Computed properties of GaB7P8 (Pmm2)

This crystal was built from AlB7N8 (Pmm2; itself made from BN by substitution) by replacing N by P, then replacing Al by Ga.

We optimised the atoms and lattice with plane-wave r2SCAN+D3(BJ) in VASP, keeping the symmetry. We then ran the hybrid HSE06@PBE (GPAW) on the result. For comparison we relaxed it with rev-vdW-DF2 (VASP).

Computing times, on virtual CPUs of a shared Intel Xeon server
Method | k-points | One run
r2SCAN+D3(BJ) (VASP) | 9×2×5 | not given
rev-vdW-DF2 (VASP) | 9×2×5 | not given
SCAN (VASP) | 9×2×5 | not given
HSE06@PBE (GPAW) | 5×1×3 | 2.3 min on 2 CPUs
One run is the wall time to compute the 16-atom cell from scratch, at fixed geometry with those k-points, plus any analysis of its bands, orbitals and charges, which differs between methods.

A machine-learned potential finds that this structure, once disturbed, distorts and gains at least 209 meV per atom. The formation energy's elemental references include orthorhombic P.

The crystal is orthorhombic (Pmm2). Its primitive cell in POSCAR format:
GaB7P8
1.0
3.2727 0 0
0 14.6534 0
0 0 5.7227
B P Ga
7 8 1
Direct
0.5 0.7509 0
0 0.5 0.1682
0.5 0.2491 0
0 0.751 0.5006
0.5 0.5 0.6683
0 0.249 0.5006
0.5 0 0.6698
0 0.7519 0.1675
0.5 0.5 0.3355
0 0.2481 0.1675
0.5 0 0.3669
0.5 0.7504 0.6676
0 0.5 0.8356
0.5 0.2496 0.6676
0 0 0.7964
0 0 0.1546

Property | Method and value
Band gap (eV) | r2SCAN+D3(BJ) gives 0.32, HSE06@PBE gives 0.93, rev-vdW-DF2 gives 0.20
Formation energy (eV/atom) | r2SCAN+D3(BJ) gives 0.077, rev-vdW-DF2 gives 0.139
Volume per atom (Å³) | r2SCAN+D3(BJ) gives 17.15, rev-vdW-DF2 gives 16.94
Harmonic-mean electron mass (m_e) | r2SCAN+D3(BJ) gives 0.342

In r2SCAN+D3(BJ) the gap is indirect; the valence edge is mainly P p and Ga p; the conduction edge is mainly B p.

In r2SCAN+D3(BJ) it is unstable against its elements.